Relaxed structures: Ag2Zn5Al

In Ag2Zn5Al, one Zn atom in 20 (next to 4 Ag, 2 Al and 6 Zn) was replaced by Li or In. All runs used one cell of 32 atoms, in which the atoms and the lattice relaxed.

Ag2Zn5Al (I4/mmm), relaxed in HSE06:
{"group": "I4/mmm", "cell": {"a": 5.625, "c": 7.964}, "sites": [["Ag", "4c", 0, 0.5, 0], ["Al", "2a", 0, 0, 0], ["Zn", "2b", 0, 0, 0.5], ["Zn", "8f", 0.25, 0.25, 0.25]]}

Li substituting for Zn (next to 4 Ag, 2 Al and 6 Zn) in Ag2Zn5Al (I4/mmm), 1 in 20, relaxed in r2SCAN:
{"group": "C2/m", "cell": {"a": 17.507, "b": 7.806, "c": 7.88, "beta": 116.59}, "sites": [["Ag", "8j", 0.123, 0.2501, 0.1236], ["Ag", "8j", 0.1269, 0.2482, 0.6278], ["Al", "4i", 0.1252, 0.5, 0.3777], ["Al", "4i", 0.1263, 0, 0.8753], ["Li", "2b", 0, 0.5, 0], ["Zn", "2a", 0, 0, 0], ["Zn", "2c", 0, 0, 0.5], ["Zn", "2d", 0, 0.5, 0.5], ["Zn", "4e", 0.25, 0.25, 0], ["Zn", "4f", 0.25, 0.25, 0.5], ["Zn", "4i", 0.1241, 0.5, 0.873], ["Zn", "4i", 0.1266, 0, 0.379], ["Zn", "4i", 0.2468, 0.5, 0.2455], ["Zn", "4i", 0.2494, 0, 0.2499], ["Zn", "8j", 0.0002, 0.2487, 0.2527]]}

Li substituting for Zn (next to 4 Ag, 2 Al and 6 Zn) in Ag2Zn5Al (I4/mmm), 1 in 20, relaxed in PBEsol:
{"group": "C2/m", "cell": {"a": 17.439, "b": 7.765, "c": 7.826, "beta": 116.56}, "sites": [["Ag", "8j", 0.1234, 0.2501, 0.1239], ["Ag", "8j", 0.1265, 0.2484, 0.6273], ["Al", "4i", 0.125, 0.5, 0.3766], ["Al", "4i", 0.1261, 0, 0.8753], ["Li", "2b", 0, 0.5, 0], ["Zn", "2a", 0, 0, 0], ["Zn", "2c", 0, 0, 0.5], ["Zn", "2d", 0, 0.5, 0.5], ["Zn", "4e", 0.25, 0.25, 0], ["Zn", "4f", 0.25, 0.25, 0.5], ["Zn", "4i", 0.1239, 0.5, 0.8734], ["Zn", "4i", 0.1264, 0, 0.3784], ["Zn", "4i", 0.2473, 0.5, 0.2461], ["Zn", "4i", 0.2497, 0, 0.2502], ["Zn", "8j", 0.0002, 0.2493, 0.2517]]}

Li substituting for Zn (next to 4 Ag, 2 Al and 6 Zn) in Ag2Zn5Al (I4/mmm), 1 in 20, relaxed in HSE06:
{"group": "C2/m", "cell": {"a": 17.734, "b": 7.915, "c": 7.992, "beta": 116.72}, "sites": [["Ag", "8j", 0.1229, 0.2501, 0.6223], ["Ag", "8j", 0.127, 0.2481, 0.126], ["Al", "4i", 0.125, 0.5, 0.3727], ["Al", "4i", 0.1265, 0, 0.8779], ["Li", "2d", 0, 0.5, 0.5], ["Zn", "2a", 0, 0, 0], ["Zn", "2b", 0, 0.5, 0], ["Zn", "2c", 0, 0, 0.5], ["Zn", "4e", 0.25, 0.25, 0], ["Zn", "4f", 0.25, 0.25, 0.5], ["Zn", "4i", 0.1239, 0.5, 0.8749], ["Zn", "4i", 0.1265, 0, 0.3738], ["Zn", "4i", 0.2466, 0.5, 0.7475], ["Zn", "4i", 0.2494, 0, 0.7488], ["Zn", "8j", 0.0002, 0.2489, 0.248]]}

In substituting for Zn (next to 4 Ag, 2 Al and 6 Zn) in Ag2Zn5Al (I4/mmm), 1 in 20, relaxed in r2SCAN:
{"group": "C2/m", "cell": {"a": 17.306, "b": 7.857, "c": 7.955, "beta": 113.06}, "sites": [["Ag", "8j", 0.1264, 0.249, 0.6316], ["Ag", "8j", 0.1288, 0.2421, 0.1346], ["Al", "4i", 0.1249, 0, 0.877], ["Al", "4i", 0.1287, 0.5, 0.3879], ["In", "2b", 0, 0.5, 0], ["Zn", "2a", 0, 0, 0], ["Zn", "2c", 0, 0, 0.5], ["Zn", "2d", 0, 0.5, 0.5], ["Zn", "4e", 0.25, 0.25, 0], ["Zn", "4f", 0.25, 0.25, 0.5], ["Zn", "4i", 0.1275, 0, 0.3848], ["Zn", "4i", 0.1307, 0.5, 0.8789], ["Zn", "4i", 0.2488, 0.5, 0.2474], ["Zn", "4i", 0.2494, 0.5, 0.748], ["Zn", "8j", 0.003, 0.2417, 0.2618]]}

In substituting for Zn (next to 4 Ag, 2 Al and 6 Zn) in Ag2Zn5Al (I4/mmm), 1 in 20, relaxed in PBEsol:
{"group": "C2/m", "cell": {"a": 17.24, "b": 7.806, "c": 7.903, "beta": 113.01}, "sites": [["Ag", "8j", 0.1263, 0.249, 0.6313], ["Ag", "8j", 0.1289, 0.2422, 0.1344], ["Al", "4i", 0.1249, 0, 0.8771], ["Al", "4i", 0.1285, 0.5, 0.3873], ["In", "2b", 0, 0.5, 0], ["Zn", "2a", 0, 0, 0], ["Zn", "2c", 0, 0, 0.5], ["Zn", "2d", 0, 0.5, 0.5], ["Zn", "4e", 0.25, 0.25, 0], ["Zn", "4f", 0.25, 0.25, 0.5], ["Zn", "4i", 0.1276, 0, 0.3847], ["Zn", "4i", 0.1305, 0.5, 0.8787], ["Zn", "4i", 0.2489, 0.5, 0.2474], ["Zn", "4i", 0.2492, 0.5, 0.7479], ["Zn", "8j", 0.003, 0.2416, 0.2613]]}

In substituting for Zn (next to 4 Ag, 2 Al and 6 Zn) in Ag2Zn5Al (I4/mmm), 1 in 20, relaxed in HSE06:
{"group": "C2/m", "cell": {"a": 17.524, "b": 7.951, "c": 8.057, "beta": 112.69}, "sites": [["Ag", "8j", 0.1265, 0.248, 0.6309], ["Ag", "8j", 0.1289, 0.2428, 0.1338], ["Al", "4i", 0.1249, 0, 0.877], ["Al", "4i", 0.1283, 0.5, 0.3874], ["In", "2b", 0, 0.5, 0], ["Zn", "2a", 0, 0, 0], ["Zn", "2c", 0, 0, 0.5], ["Zn", "2d", 0, 0.5, 0.5], ["Zn", "4e", 0.25, 0.25, 0], ["Zn", "4f", 0.25, 0.25, 0.5], ["Zn", "4i", 0.127, 0, 0.3825], ["Zn", "4i", 0.1294, 0.5, 0.8767], ["Zn", "4i", 0.2486, 0.5, 0.247], ["Zn", "4i", 0.2493, 0.5, 0.7481], ["Zn", "8j", 0.0028, 0.2428, 0.2608]]}
